Relaxed structures: IrCo3GeSi3

Hydrostatic pressure was applied to IrCo3GeSi3. The atoms and the lattice relaxed at each pressure.

IrCo3GeSi3 (R3), relaxed in PBEsol (VASP):
{"group": "R3", "cell": {"a": 6.378, "c": 7.916}, "sites": [["Co", "9b", 0.0262, 0.7661, 0.6146], ["Ge", "3a", 0, 0, 0.8328], ["Ir", "3a", 0, 0, 0.1461], ["Si", "9b", 0.1067, 0.4052, 0.0591]]}

IrCo3GeSi3 (R3), at 2.5 GPa, relaxed in PBEsol (VASP):
{"group": "R3", "cell": {"a": 6.355, "c": 7.893}, "sites": [["Co", "9b", 0.027, 0.7664, 0.6145], ["Ge", "3a", 0, 0, 0.8329], ["Ir", "3a", 0, 0, 0.1464], ["Si", "9b", 0.1064, 0.4052, 0.0591]]}

IrCo3GeSi3 (R3), at 5 GPa, relaxed in PBEsol (VASP):
{"group": "R3", "cell": {"a": 6.332, "c": 7.87}, "sites": [["Co", "9b", 0.0277, 0.7667, 0.6144], ["Ge", "3a", 0, 0, 0.833], ["Ir", "3a", 0, 0, 0.1467], ["Si", "9b", 0.1061, 0.4052, 0.0591]]}

IrCo3GeSi3 (R3), at 7.5 GPa, relaxed in PBEsol (VASP):
{"group": "R3", "cell": {"a": 6.311, "c": 7.848}, "sites": [["Co", "9b", 0.0282, 0.7669, 0.6143], ["Ge", "3a", 0, 0, 0.8331], ["Ir", "3a", 0, 0, 0.1469], ["Si", "9b", 0.1058, 0.4053, 0.059]]}

IrCo3GeSi3 (R3), at 10 GPa, relaxed in PBEsol (VASP):
{"group": "R3", "cell": {"a": 6.291, "c": 7.827}, "sites": [["Co", "9b", 0.0287, 0.7671, 0.6143], ["Ge", "3a", 0, 0, 0.8331], ["Ir", "3a", 0, 0, 0.147], ["Si", "9b", 0.1056, 0.4053, 0.059]]}

IrCo3GeSi3 (R3), at 10 GPa, relaxed in PBE (GPAW):
{"group": "R3", "cell": {"a": 6.357, "c": 7.908}, "sites": [["Co", "9b", 0.0279, 0.7667, 0.6143], ["Ge", "3a", 0, 0, 0.8337], ["Ir", "3a", 0, 0, 0.1471], ["Si", "9b", 0.1062, 0.405, 0.0588]]}

IrCo3GeSi3 (R3), at 10 GPa, relaxed in r2SCAN (VASP):
{"group": "R3", "cell": {"a": 6.295, "c": 7.838}, "sites": [["Co", "9b", 0.0281, 0.7673, 0.6142], ["Ge", "3a", 0, 0, 0.833], ["Ir", "3a", 0, 0, 0.1465], ["Si", "9b", 0.1062, 0.4063, 0.0593]]}
